Relaxed structures: NbFeSb

In NbFeSb, a fraction x of the Sb atoms was replaced by As. Every composition used one cell of 12 atoms with 4 of these sites, and the atoms and the lattice relaxed.

NbFeSb (F-43m), relaxed in revTPSS (VASP):
{"group": "F-43m", "cell": {"a": 5.904}, "sites": [["Fe", "4c", 0.25, 0.25, 0.25], ["Nb", "4a", 0, 0, 0], ["Sb", "4b", 0, 0, 0.5]]}

Nb4Fe4Sb3As (P-43m), relaxed in revTPSS (VASP):
{"group": "P-43m", "cell": {"a": 5.847}, "sites": [["As", "1b", 0.5, 0.5, 0.5], ["Fe", "4e", 0.2541, 0.2541, 0.2541], ["Nb", "1a", 0, 0, 0], ["Nb", "3c", 0, 0.5, 0.5], ["Sb", "3d", 0, 0, 0.5]]}

Nb2Fe2SbAs (P-4m2), relaxed in PBEsol (VASP):
{"group": "P-4m2", "cell": {"a": 4.076, "c": 5.77}, "sites": [["As", "1d", 0, 0, 0.5], ["Fe", "2g", 0, 0.5, 0.7417], ["Nb", "1a", 0, 0, 0], ["Nb", "1c", 0.5, 0.5, 0.5], ["Sb", "1b", 0.5, 0.5, 0]]}

Nb2Fe2SbAs (P-4m2), relaxed in LDA (Quantum ESPRESSO):
{"group": "P-4m2", "cell": {"a": 4.05, "c": 5.733}, "sites": [["As", "1d", 0, 0, 0.5], ["Fe", "2g", 0, 0.5, 0.7416], ["Nb", "1a", 0, 0, 0], ["Nb", "1c", 0.5, 0.5, 0.5], ["Sb", "1b", 0.5, 0.5, 0]]}

Nb2Fe2SbAs (P-4m2), relaxed in revTPSS (VASP):
{"group": "P-4m2", "cell": {"a": 4.091, "c": 5.791}, "sites": [["As", "1d", 0, 0, 0.5], ["Fe", "2g", 0, 0.5, 0.7421], ["Nb", "1a", 0, 0, 0], ["Nb", "1c", 0.5, 0.5, 0.5], ["Sb", "1b", 0.5, 0.5, 0]]}

Nb4Fe4SbAs3 (P-43m), relaxed in revTPSS (VASP):
{"group": "P-43m", "cell": {"a": 5.725}, "sites": [["As", "3c", 0, 0.5, 0.5], ["Fe", "4e", 0.2538, 0.2538, 0.7462], ["Nb", "1b", 0.5, 0.5, 0.5], ["Nb", "3d", 0, 0, 0.5], ["Sb", "1a", 0, 0, 0]]}

NbFeAs (F-43m), relaxed in LDA (Quantum ESPRESSO):
{"group": "F-43m", "cell": {"a": 5.598}, "sites": [["As", "4b", 0, 0, 0.5], ["Fe", "4c", 0.25, 0.25, 0.25], ["Nb", "4a", 0, 0, 0]]}

NbFeAs (F-43m), relaxed in revTPSS (VASP):
{"group": "F-43m", "cell": {"a": 5.658}, "sites": [["As", "4b", 0, 0, 0.5], ["Fe", "4c", 0.25, 0.25, 0.25], ["Nb", "4a", 0, 0, 0]]}
